Sn3PbSi (R3m)

Sn3PbSi was built from Sn3GeSi (R3m; itself made from Sn by substitution) by replacing Ge by Pb.

The geometry is from PBE (VASP, 520 eV cutoff) under symmetry constraints. Values from the machine-learned potential PET-MAD-S 1.6 follow a separate relaxation.

Computing times, on virtual CPUs of a shared server
Method | k-points | One run
PBE (VASP) | 8×8×8 | 3.6 min on 16 CPUs
LAK (VASP) | 8×8×8 | 15 min on 8 CPUs
PET-MAD-S 1.6 | n/a | 1.1 s on 1 CPU
One run is the wall time to compute the 10-atom cell from scratch, at fixed geometry with those k-points, plus any analysis of its bands, orbitals and charges, which differs between methods.

The density of states is a broadened average over interpolated bands, and can be 20% or more from the value at the Fermi level itself.

The crystal is trigonal, R3m (No. 160, hexagonal axes), with a = 4.572 Å, c = 57.070 Å. Its sites are Si 3a (0, 0, 0.8516), 3a (0, 0, 0.2993); Pb 3a (0, 0, 0.1000), 3a (0, 0, 0.2517); Sn 3a (0, 0, 0.6968), 3a (0, 0, 0.0483), 3a (0, 0, 0.4541), 3a (0, 0, 0.5047), 3a (0, 0, 0.8975), 3a (0, 0, 0.6460).

Property | Method and value
Formation energy (eV/atom) | PBE gives 0.190, PET-MAD-S 1.6 gives 0.180
Volume per atom (Å³) | PBE gives 34.43, PET-MAD-S 1.6 gives 33.28
Bulk modulus (GPa) | PET-MAD-S 1.6 gives 43
Density of states at E_F (states/eV per atom) | PBE gives 0.17

It has no band gap in PBE, and the states at the Fermi level are mainly Sn p and Pb p.

At 0 K, PET-MAD-S 1.6 finds no imaginary vibration in a supercell of 40 atoms. In PBE it is unstable against its elements.